Trigonal W2Cr from first principles

The starting structure is that of W (Fm-3m), with 1/3 of the W replaced by Cr in one ordered arrangement.

Method
The geometry is from PBE (GPAW, 550 eV cutoff) under symmetry constraints. Single-point runs followed with r2SCAN (VASP). Values from the machine-learned potential MACE-MPA-0 and PBEsol (VASP) follow a separate relaxation.

Computing times, on virtual CPUs of a shared server
Method | k-points | One run
PBE (GPAW) | 14×14×6 | 97 s on 2 CPUs
PBEsol (VASP) | 14×14×6 | not given
r2SCAN (VASP) | 14×14×6 | not given
MACE-MPA-0 | n/a | under 1 s on 1 CPU
One run is the wall time to compute the 3-atom cell from scratch, at fixed geometry with those k-points, plus any analysis of its bands, orbitals and charges, which differs between methods.

A machine-learned potential finds that this structure, once disturbed, distorts and gains at least 353 meV per atom. The density of states is a broadened average over interpolated bands, and can be 20% or more from the value at the Fermi level itself. The properties listed below are for a state with no moment on Cr. The Fermi velocity is from interpolated bands, which at times puts it 10 to 20% too low.

Properties
Method | Formation energy (eV/atom) | Volume per atom (Å³) | Density of states at E_F (states/eV per atom) | Mean Fermi velocity (10⁵ m/s)
PBE | 0.443 | 15.11 | 0.91 | 4.6
MACE-MPA-0 | 0.432 | 15.07 | n/a | n/a
r2SCAN | n/a | n/a | 0.80 | 4.8
PBEsol | 0.457 | 14.67 | 0.88 | 5.0

It has no band gap in PBE, and the states at the Fermi level are mainly Cr d and W d. With 18×18×8 k-points in place of 14×14×6, PBE gives a mean Fermi velocity of 5.0 × 10⁵ m/s.

Stability
At 0 K, MACE-MPA-0 finds it unstable against strain. In PBE it is unstable against its elements.

Structure
{"space_group": "P-3m1 (No. 164)", "abc_angstrom": [2.905, 2.905, 6.2], "angles": [90, 90, 120], "sites": [["Cr", "1b", 0, 0, 0.5], ["W", "2d", 0.6667, 0.3333, 0.1812]]}